Relaxed structures: AgCu3Zn4

One point defect at a time was put into AgCu3Zn4: Ag-on-Cu antisite (site 2 of 3); Zn-on-Cu antisite (site 3 of 3); Zn vacancy. The perfect cell has 32 atoms. Its lattice was held, and the atoms relaxed.

AgCu3Zn4 (P4/mmm), relaxed in r2SCAN:
{"group": "P4/mmm", "cell": {"a": 3.883, "c": 7.031}, "sites": [["Ag", "1d", 0.5, 0.5, 0.5], ["Cu", "1a", 0, 0, 0], ["Cu", "1b", 0, 0, 0.5], ["Cu", "1c", 0.5, 0.5, 0], ["Zn", "4i", 0, 0.5, 0.2359]]}

AgCu3Zn4 (P4/mmm), relaxed in PBEsol:
{"group": "P4/mmm", "cell": {"a": 3.858, "c": 7.016}, "sites": [["Ag", "1d", 0.5, 0.5, 0.5], ["Cu", "1a", 0, 0, 0], ["Cu", "1b", 0, 0, 0.5], ["Cu", "1c", 0.5, 0.5, 0], ["Zn", "4i", 0, 0.5, 0.2368]]}

A neutral Ag-on-Cu antisite (site 2 of 3) in AgCu3Zn4 (P4/mmm), 32-atom cell, relaxed in r2SCAN:
{"group": "I4/mmm", "cell": {"a": 7.765, "c": 14.063}, "sites": [["Ag", "2b", 0, 0, 0.5], ["Ag", "8h", 0.2447, 0.2447, 0], ["Cu", "2a", 0, 0, 0], ["Cu", "4c", 0, 0.5, 0], ["Cu", "4d", 0, 0.5, 0.25], ["Cu", "4e", 0, 0, 0.2535], ["Cu", "8f", 0.25, 0.25, 0.25], ["Zn", "16n", 0, 0.248, 0.1337], ["Zn", "16n", 0, 0.2563, 0.3668]]}

A neutral Ag-on-Cu antisite (site 2 of 3) in AgCu3Zn4 (P4/mmm), 32-atom cell, relaxed in PBEsol:
{"group": "I4/mmm", "cell": {"a": 7.717, "c": 14.031}, "sites": [["Ag", "2b", 0, 0, 0.5], ["Ag", "8h", 0.2448, 0.2448, 0], ["Cu", "2a", 0, 0, 0], ["Cu", "4c", 0, 0.5, 0], ["Cu", "4d", 0, 0.5, 0.25], ["Cu", "4e", 0, 0, 0.2533], ["Cu", "8f", 0.25, 0.25, 0.25], ["Zn", "16n", 0, 0.2481, 0.1332], ["Zn", "16n", 0, 0.256, 0.3674]]}

A neutral Zn-on-Cu antisite (site 3 of 3) in AgCu3Zn4 (P4/mmm), 32-atom cell, relaxed in r2SCAN:
{"group": "I4/mmm", "cell": {"a": 7.765, "c": 14.063}, "sites": [["Ag", "4d", 0, 0.5, 0.25], ["Ag", "4e", 0, 0, 0.2515], ["Cu", "2b", 0, 0, 0.5], ["Cu", "4c", 0, 0.5, 0], ["Cu", "8f", 0.25, 0.25, 0.25], ["Cu", "8h", 0.2489, 0.2489, 0], ["Zn", "2a", 0, 0, 0], ["Zn", "16n", 0, 0.2501, 0.3829], ["Zn", "16n", 0, 0.2526, 0.1201]]}

A neutral Zn-on-Cu antisite (site 3 of 3) in AgCu3Zn4 (P4/mmm), 32-atom cell, relaxed in PBEsol:
{"group": "I4/mmm", "cell": {"a": 7.717, "c": 14.031}, "sites": [["Ag", "4d", 0, 0.5, 0.25], ["Ag", "4e", 0, 0, 0.2487], ["Cu", "2a", 0, 0, 0], ["Cu", "4c", 0, 0.5, 0], ["Cu", "8f", 0.25, 0.25, 0.25], ["Cu", "8h", 0.2491, 0.2491, 0.5], ["Zn", "2b", 0, 0, 0.5], ["Zn", "16n", 0, 0.2501, 0.1176], ["Zn", "16n", 0, 0.2525, 0.3795]]}

A neutral Zn vacancy in AgCu3Zn4 (P4/mmm), 32-atom cell, relaxed in r2SCAN:
{"group": "Imm2", "cell": {"a": 7.765, "b": 7.765, "c": 14.063}, "sites": [["Ag", "4c", 0.238, 0, 0.7558], ["Ag", "4c", 0.2473, 0, 0.2493], ["Cu", "4c", 0.2443, 0, 0.9973], ["Cu", "4c", 0.2484, 0.5, 0.0002], ["Cu", "4d", 0, 0.2487, 0.9996], ["Cu", "4d", 0, 0.2491, 0.4996], ["Cu", "4d", 0, 0.2528, 0.2513], ["Cu", "4d", 0, 0.2557, 0.7469], ["Zn", "2a", 0, 0, 0.1158], ["Zn", "2a", 0, 0, 0.3826], ["Zn", "2a", 0, 0, 0.6189], ["Zn", "2b", 0, 0.5, 0.1218], ["Zn", "2b", 0, 0.5, 0.3819], ["Zn", "2b", 0, 0.5, 0.6151], ["Zn", "2b", 0, 0.5, 0.8812], ["Zn", "8e", 0.2453, 0.2494, 0.8821], ["Zn", "8e", 0.2486, 0.2512, 0.1182]]}

A neutral Zn vacancy in AgCu3Zn4 (P4/mmm), 32-atom cell, relaxed in PBEsol:
{"group": "Imm2", "cell": {"a": 7.717, "b": 7.717, "c": 14.031}, "sites": [["Ag", "4c", 0.2386, 0.5, 0.7554], ["Ag", "4c", 0.2476, 0.5, 0.2493], ["Cu", "4c", 0.244, 0.5, 0.9973], ["Cu", "4c", 0.2487, 0, 0.0001], ["Cu", "4d", 0, 0.2449, 0.7476], ["Cu", "4d", 0, 0.2473, 0.2512], ["Cu", "4d", 0, 0.2508, 0.4995], ["Cu", "4d", 0, 0.2518, 0.9995], ["Zn", "2a", 0, 0, 0.122], ["Zn", "2a", 0, 0, 0.3815], ["Zn", "2a", 0, 0, 0.6157], ["Zn", "2a", 0, 0, 0.881], ["Zn", "2b", 0, 0.5, 0.1166], ["Zn", "2b", 0, 0.5, 0.3819], ["Zn", "2b", 0, 0.5, 0.6193], ["Zn", "8e", 0.2449, 0.251, 0.8815], ["Zn", "8e", 0.2488, 0.2489, 0.1186]]}
